Relaxed structures: W3Mo2

Films of W3Mo2 with (010) faces were cut to different thicknesses. Each has the bulk's composition, and bare surfaces. Indices refer to the conventional cell of the ordered crystal (Fmmm). On the cubic axes of the simpler crystal in which Mo and W aren't told apart, (010) is of the type {110}. The in-plane lattice was held at the bulk's, and all atoms relaxed.

The (010) surface of W3Mo2 (Fmmm), 4.5 Å film, relaxed in r2SCAN:
10
Lattice="11.2649 -0.0002 0 -0.4431 3.1285 0 0 0 15.2284" pbc="T T F"
W 0 0 6.534
Mo 4.379 0.62 6.638
W 8.891 1.259 6.577
W 1.931 1.869 6.577
Mo 6.443 2.508 6.638
Mo 6.664 0.944 8.591
Mo 4.158 2.184 8.591
W 2.152 0.305 8.651
W -0.222 1.564 8.694
W 8.67 2.823 8.651

The (010) surface of W3Mo2 (Fmmm), 6.7 Å film, relaxed in r2SCAN:
15
Lattice="11.2649 -0.0002 0 -0.4431 3.1285 0 0 0 17.4568" pbc="T T F"
W 0 0 6.56
Mo 4.415 0.625 6.573
W 8.83 1.251 6.563
W 1.992 1.878 6.563
Mo 6.407 2.503 6.573
W 2.214 0.314 8.728
Mo 6.624 0.938 8.728
W -0.222 1.564 8.728
Mo 4.198 2.19 8.728
W 8.608 2.815 8.728
W 0 0 10.897
Mo 4.415 0.625 10.883
W 8.83 1.251 10.894
W 1.992 1.878 10.894
Mo 6.407 2.503 10.883

The (010) surface of W3Mo2 (Fmmm), 8.9 Å film, relaxed in r2SCAN:
20
Lattice="11.2649 -0.0002 0 -0.4431 3.1285 0 0 0 19.6852" pbc="T T F"
W 0 0 6.551
Mo 4.41 0.625 6.567
W 8.835 1.251 6.557
W 1.986 1.877 6.557
Mo 6.412 2.504 6.567
W 2.214 0.314 8.718
Mo 6.624 0.938 8.713
W -0.222 1.564 8.715
Mo 4.198 2.19 8.713
W 8.608 2.815 8.718
W 0 0 10.97
Mo 4.42 0.626 10.972
W 8.83 1.251 10.968
W 1.992 1.878 10.968
Mo 6.402 2.502 10.972
W 2.208 0.313 13.128
Mo 6.633 0.939 13.118
W -0.222 1.564 13.134
Mo 4.189 2.189 13.118
W 8.614 2.816 13.128
